Relaxed structures: InAs

In InAs, one As atom in 16 was replaced by P or Ge. All runs used one cell of 32 atoms, in which the atoms and the lattice relaxed.

Ge substituting for As in InAs (F-43m), 1 in 16, spin-polarized, relaxed in PBE:
{"group": "I-43m", "cell": {"a": 12.384}, "sites": [["As", "6b", 0, 0, 0.5], ["As", "24g", 0.0007, 0.2503, 0.2503], ["Ge", "2a", 0, 0, 0], ["In", "8c", 0.1234, 0.1234, 0.1234], ["In", "24g", 0.1247, 0.1247, 0.6257]]}
